Trigonal WTiSeTe3 from first principles

WTiSeTe3 was modelled from WMoSeTe3 (P3m1; itself made from MoTe2 by substitution) by replacing Mo by Ti.

How was it computed?
The geometry is from rev-vdW-DF2 (VASP, 500 eV cutoff) under symmetry constraints.

Computing times, on virtual CPUs of a shared server
Method | k-points | One run
rev-vdW-DF2 (VASP) | 12×12×3 | 3.7 min on 2 CPUs
rSCAN (VASP) | 12×12×3 | 5 min on 2 CPUs
One run is the wall time to compute the 6-atom cell from scratch, at fixed geometry with those k-points, plus any analysis of its bands, orbitals and charges, which differs between methods.

Where are the atoms?
Trigonal, P3m1 (No. 156), with a = 3.567 Å, c = 13.646 Å
Se 1b (1/3, 2/3, 0.1251)
Ti 1c (2/3, 1/3, 0.2349)
Te 1b (1/3, 2/3, 0.3744), 1c (2/3, 1/3, 0.8879), 1c (2/3, 1/3, 0.6225)
W 1b (1/3, 2/3, 0.7552)

Ti has 3 Se at 2.55 and 3 Te at 2.80 Å.

What does the calculation predict?
Property | rev-vdW-DF2
Formation energy (eV/atom) | −0.440
Volume per atom (Å³) | 25.05

It has no band gap in rev-vdW-DF2.